Relaxed structures: LaKO2

Hydrostatic pressure was applied to LaKO2. The atoms and the lattice relaxed at each pressure.

LaKO2 (P63/mmc), unstable to distortion according to a learned potential, relaxed in r2SCAN (VASP):
{"group": "P6_3/mmc", "cell": {"a": 3.767, "c": 14.448}, "sites": [["K", "2c", "1/3", "2/3", 0.25], ["La", "2a", 0, 0, 0], ["O", "4f", "1/3", "2/3", 0.0794]]}

LaKO2 (P63/mmc), at 0.5 GPa, relaxed in PBEsol (VASP):
{"group": "P6_3/mmc", "cell": {"a": 3.736, "c": 14.272}, "sites": [["K", "2c", "1/3", "2/3", 0.25], ["La", "2a", 0, 0, 0], ["O", "4f", "1/3", "2/3", 0.0791]]}

LaKO2 (P63/mmc), at 1 GPa, relaxed in PBEsol (VASP):
{"group": "P6_3/mmc", "cell": {"a": 3.727, "c": 14.243}, "sites": [["K", "2c", "1/3", "2/3", 0.25], ["La", "2a", 0, 0, 0], ["O", "4f", "1/3", "2/3", 0.0793]]}

LaKO2 (P63/mmc), at 1.5 GPa, relaxed in PBEsol (VASP):
{"group": "P6_3/mmc", "cell": {"a": 3.718, "c": 14.215}, "sites": [["K", "2c", "1/3", "2/3", 0.25], ["La", "2a", 0, 0, 0], ["O", "4f", "1/3", "2/3", 0.0795]]}
